Relaxed structures: Sc4Ir3

In Sc4Ir3, every Ir atom was replaced by Cu, Pt or Au. Each began in the structure of Sc4Ir3, and the atoms and the lattice relaxed within its symmetry.

Sc4Cu3 (R-3m), relaxed in PBEsol:
{"group": "R-3m", "cell": {"a": 4.513, "c": 21.719}, "sites": [["Cu", "3a", 0, 0, 0], ["Cu", "6c", 0, 0, 0.2545], ["Sc", "6c", 0, 0, 0.1277], ["Sc", "6c", 0, 0, 0.3794]]}

Sc4Cu3 (R-3m), relaxed in r2SCAN+SOC:
{"group": "R-3m", "cell": {"a": 4.55, "c": 21.9}, "sites": [["Cu", "3a", 0, 0, 0], ["Cu", "6c", 0, 0, 0.2546], ["Sc", "6c", 0, 0, 0.1275], ["Sc", "6c", 0, 0, 0.3793]]}

Sc4Pt3 (R-3m), relaxed in PBEsol:
{"group": "R-3m", "cell": {"a": 4.563, "c": 22.159}, "sites": [["Pt", "3a", 0, 0, 0], ["Pt", "6c", 0, 0, 0.2512], ["Sc", "6c", 0, 0, 0.1274], ["Sc", "6c", 0, 0, 0.3782]]}

Sc4Pt3 (R-3m), relaxed in r2SCAN+SOC:
{"group": "R-3m", "cell": {"a": 4.591, "c": 22.337}, "sites": [["Pt", "3a", 0, 0, 0], ["Pt", "6c", 0, 0, 0.2508], ["Sc", "6c", 0, 0, 0.1272], ["Sc", "6c", 0, 0, 0.3778]]}

Sc4Au3 (R-3m), relaxed in PBEsol:
{"group": "R-3m", "cell": {"a": 4.69, "c": 22.859}, "sites": [["Au", "3a", 0, 0, 0], ["Au", "6c", 0, 0, 0.2477], ["Sc", "6c", 0, 0, 0.1269], ["Sc", "6c", 0, 0, 0.3783]]}

Sc4Au3 (R-3m), relaxed in r2SCAN+SOC:
{"group": "R-3m", "cell": {"a": 4.707, "c": 23.183}, "sites": [["Au", "3a", 0, 0, 0], ["Au", "6c", 0, 0, 0.2454], ["Sc", "6c", 0, 0, 0.1259], ["Sc", "6c", 0, 0, 0.3772]]}

Sc4Cu3 (R-3m), held on the lattice of Sc4Ir3, relaxed in r2SCAN:
{"group": "R-3m", "cell": {"a": 4.518, "c": 22.079}, "sites": [["Cu", "3a", 0, 0, 0], ["Cu", "6c", 0, 0, 0.2545], ["Sc", "6c", 0, 0, 0.1274], ["Sc", "6c", 0, 0, 0.379]]}

Sc4Cu3 (R-3m), held on the lattice of Sc4Ir3, relaxed in PBEsol:
{"group": "R-3m", "cell": {"a": 4.491, "c": 21.853}, "sites": [["Cu", "3a", 0, 0, 0], ["Cu", "6c", 0, 0, 0.2545], ["Sc", "6c", 0, 0, 0.1277], ["Sc", "6c", 0, 0, 0.3791]]}

Sc4Cu3 (R-3m), held on the lattice of Sc4Ir3, relaxed in r2SCAN+SOC:
{"group": "R-3m", "cell": {"a": 4.518, "c": 22.058}, "sites": [["Cu", "3a", 0, 0, 0], ["Cu", "6c", 0, 0, 0.2546], ["Sc", "6c", 0, 0, 0.1275], ["Sc", "6c", 0, 0, 0.3791]]}
